Relaxed structures: MgIrLi2

In MgIrLi2, every Mg atom was replaced by Al, Cd, In or Hg. Each began in the structure of MgIrLi2, and the atoms and the lattice relaxed within its symmetry.

MgIrLi2 (I4/mmm), relaxed in r2SCAN (VASP):
{"group": "I4/mmm", "cell": {"a": 3.827, "c": 7.929}, "sites": [["Ir", "2b", 0, 0, 0.5], ["Li", "4d", 0, 0.5, 0.25], ["Mg", "2a", 0, 0, 0]]}

MgIrLi2 (I4/mmm), relaxed in AM05 (VASP):
{"group": "I4/mmm", "cell": {"a": 3.835, "c": 7.889}, "sites": [["Ir", "2b", 0, 0, 0.5], ["Li", "4d", 0, 0.5, 0.25], ["Mg", "2a", 0, 0, 0]]}

MgIrLi2 (I4/mmm), relaxed in SG4 (VASP):
{"group": "I4/mmm", "cell": {"a": 3.828, "c": 7.837}, "sites": [["Ir", "2b", 0, 0, 0.5], ["Li", "4d", 0, 0.5, 0.25], ["Mg", "2a", 0, 0, 0]]}

MgIrLi2 (I4/mmm), relaxed in LDA (SIESTA):
{"group": "I4/mmm", "cell": {"a": 3.816, "c": 7.551}, "sites": [["Ir", "2b", 0, 0, 0.5], ["Li", "4d", 0, 0.5, 0.25], ["Mg", "2a", 0, 0, 0]]}

AlIrLi2 (I4/mmm), unstable to distortion according to a learned potential, relaxed in PBEsol (GPAW):
{"group": "I4/mmm", "cell": {"a": 3.575, "c": 8.577}, "sites": [["Al", "2a", 0, 0, 0], ["Ir", "2b", 0, 0, 0.5], ["Li", "4d", 0, 0.5, 0.25]]}

AlIrLi2 (I4/mmm), unstable to distortion according to a learned potential, relaxed in AM05 (VASP):
{"group": "I4/mmm", "cell": {"a": 3.57, "c": 8.548}, "sites": [["Al", "2a", 0, 0, 0], ["Ir", "2b", 0, 0, 0.5], ["Li", "4d", 0, 0.5, 0.25]]}

AlIrLi2 (I4/mmm), unstable to distortion according to a learned potential, relaxed in SG4 (VASP):
{"group": "I4/mmm", "cell": {"a": 3.568, "c": 8.505}, "sites": [["Al", "2a", 0, 0, 0], ["Ir", "2b", 0, 0, 0.5], ["Li", "4d", 0, 0.5, 0.25]]}

AlIrLi2 (I4/mmm), unstable to distortion according to a learned potential, relaxed in LDA (SIESTA):
{"group": "I4/mmm", "cell": {"a": 3.549, "c": 8.362}, "sites": [["Al", "2a", 0, 0, 0], ["Ir", "2b", 0, 0, 0.5], ["Li", "4d", 0, 0.5, 0.25]]}

CdIrLi2 (I4/mmm), relaxed in PBEsol (GPAW):
{"group": "I4/mmm", "cell": {"a": 3.884, "c": 7.704}, "sites": [["Cd", "2a", 0, 0, 0], ["Ir", "2b", 0, 0, 0.5], ["Li", "4d", 0, 0.5, 0.25]]}

CdIrLi2 (I4/mmm), relaxed in AM05 (VASP):
{"group": "I4/mmm", "cell": {"a": 3.906, "c": 7.62}, "sites": [["Cd", "2a", 0, 0, 0], ["Ir", "2b", 0, 0, 0.5], ["Li", "4d", 0, 0.5, 0.25]]}

CdIrLi2 (I4/mmm), relaxed in SG4 (VASP):
{"group": "I4/mmm", "cell": {"a": 3.91, "c": 7.525}, "sites": [["Cd", "2a", 0, 0, 0], ["Ir", "2b", 0, 0, 0.5], ["Li", "4d", 0, 0.5, 0.25]]}

CdIrLi2 (I4/mmm), relaxed in LDA (SIESTA):
{"group": "I4/mmm", "cell": {"a": 3.885, "c": 7.237}, "sites": [["Cd", "2a", 0, 0, 0], ["Ir", "2b", 0, 0, 0.5], ["Li", "4d", 0, 0.5, 0.25]]}

InIrLi2 (I4/mmm), relaxed in PBEsol (GPAW):
{"group": "I4/mmm", "cell": {"a": 3.845, "c": 8.133}, "sites": [["In", "2a", 0, 0, 0], ["Ir", "2b", 0, 0, 0.5], ["Li", "4d", 0, 0.5, 0.25]]}

InIrLi2 (I4/mmm), relaxed in AM05 (VASP):
{"group": "I4/mmm", "cell": {"a": 3.858, "c": 8.049}, "sites": [["In", "2a", 0, 0, 0], ["Ir", "2b", 0, 0, 0.5], ["Li", "4d", 0, 0.5, 0.25]]}

InIrLi2 (I4/mmm), relaxed in SG4 (VASP):
{"group": "I4/mmm", "cell": {"a": 3.865, "c": 7.947}, "sites": [["In", "2a", 0, 0, 0], ["Ir", "2b", 0, 0, 0.5], ["Li", "4d", 0, 0.5, 0.25]]}

InIrLi2 (I4/mmm), relaxed in LDA (SIESTA):
{"group": "I4/mmm", "cell": {"a": 3.866, "c": 7.641}, "sites": [["In", "2a", 0, 0, 0], ["Ir", "2b", 0, 0, 0.5], ["Li", "4d", 0, 0.5, 0.25]]}

HgIrLi2 (I4/mmm), relaxed in PBEsol (GPAW):
{"group": "I4/mmm", "cell": {"a": 3.896, "c": 7.707}, "sites": [["Hg", "2a", 0, 0, 0], ["Ir", "2b", 0, 0, 0.5], ["Li", "4d", 0, 0.5, 0.25]]}

HgIrLi2 (I4/mmm), relaxed in AM05 (VASP):
{"group": "I4/mmm", "cell": {"a": 3.899, "c": 7.645}, "sites": [["Hg", "2a", 0, 0, 0], ["Ir", "2b", 0, 0, 0.5], ["Li", "4d", 0, 0.5, 0.25]]}

HgIrLi2 (I4/mmm), relaxed in SG4 (VASP):
{"group": "I4/mmm", "cell": {"a": 3.9, "c": 7.561}, "sites": [["Hg", "2a", 0, 0, 0], ["Ir", "2b", 0, 0, 0.5], ["Li", "4d", 0, 0.5, 0.25]]}

HgIrLi2 (I4/mmm), relaxed in LDA (SIESTA):
{"group": "I4/mmm", "cell": {"a": 3.921, "c": 7.008}, "sites": [["Hg", "2a", 0, 0, 0], ["Ir", "2b", 0, 0, 0.5], ["Li", "4d", 0, 0.5, 0.25]]}

AlIrLi2 (I4/mmm), held on the lattice of MgIrLi2, relaxed in r2SCAN (VASP):
{"group": "I4/mmm", "cell": {"a": 3.827, "c": 7.929}, "sites": [["Al", "2a", 0, 0, 0], ["Ir", "2b", 0, 0, 0.5], ["Li", "4d", 0, 0.5, 0.25]]}

AlIrLi2 (I4/mmm), held on the lattice of MgIrLi2, relaxed in PBEsol (GPAW):
{"group": "I4/mmm", "cell": {"a": 3.825, "c": 7.938}, "sites": [["Al", "2a", 0, 0, 0], ["Ir", "2b", 0, 0, 0.5], ["Li", "4d", 0, 0.5, 0.25]]}

AlIrLi2 (I4/mmm), held on the lattice of MgIrLi2, relaxed in AM05 (VASP):
{"group": "I4/mmm", "cell": {"a": 3.835, "c": 7.889}, "sites": [["Al", "2a", 0, 0, 0], ["Ir", "2b", 0, 0, 0.5], ["Li", "4d", 0, 0.5, 0.25]]}

AlIrLi2 (I4/mmm), held on the lattice of MgIrLi2, relaxed in SG4 (VASP):
{"group": "I4/mmm", "cell": {"a": 3.828, "c": 7.837}, "sites": [["Al", "2a", 0, 0, 0], ["Ir", "2b", 0, 0, 0.5], ["Li", "4d", 0, 0.5, 0.25]]}

AlIrLi2 (I4/mmm), held on the lattice of MgIrLi2, relaxed in LDA (SIESTA):
{"group": "I4/mmm", "cell": {"a": 3.816, "c": 7.551}, "sites": [["Al", "2a", 0, 0, 0], ["Ir", "2b", 0, 0, 0.5], ["Li", "4d", 0, 0.5, 0.25]]}
